Tetragonal LaAgTe from first principles

This crystal was modelled from LaAuTe (P4/nmm) by replacing Au by Ag.

Structure relaxed by r2SCAN in our DFT code. Relaxed separately: PBEsol (our DFT code) and the machine-learned potential PET-OMat-S.

Computing times, on virtual CPUs of a shared Intel Xeon server
Method | k-points | One run
r2SCAN (our DFT code) | 8×8×4 | 2.6 min on 1 CPU
PBEsol (our DFT code) | 8×8×4 | 64 s on 1 CPU
r2SCAN+SOC (our DFT code) | 8×8×4 | 3.7 min on 2 CPUs
TASK (VASP) | 8×8×4 | not given
HISS (our DFT code) | 8×8×4 | 3 min on 6 CPUs
HSE06 (our DFT code) | 8×8×4 | 3.2 min on 6 CPUs
PET-OMat-S | n/a | under 1 s on 1 CPU
One run is the wall time to compute the 6-atom cell from scratch, at fixed geometry with those k-points, plus any analysis of its bands, orbitals and charges, which differs between methods.

The density of states is a broadened average over interpolated bands, and can be 20% or more from the value at the Fermi level itself.

Tetragonal, P4/nmm (No. 129, origin choice 1), with a = 4.461 Å, c = 8.963 Å
Te 2c (0, 1/2, 0.356)
La 2c (1/2, 0, 0.271)
Ag 2a (0, 0, 0)

Property | r2SCAN | PBEsol | PET-OMat-S
Formation energy (eV/atom) | −1.040 | −0.866 | −0.931
Volume per atom (Å³) | 29.73 | 28.18 | 29.60
Bulk modulus (GPa) | n/a | 58 | 53
Density of states at E_F (states/eV per atom) | 0.23 | 0.27 | n/a
Shear modulus (GPa) | n/a | 10 | 15
Highest phonon at Γ (cm⁻¹) | 139 | 147 | 140

It has no band gap in r2SCAN, and the states at the Fermi level are mainly La d. It has none in HISS or HSE06 either.

At 0 K, r2SCAN finds no imaginary vibration at the zone centre.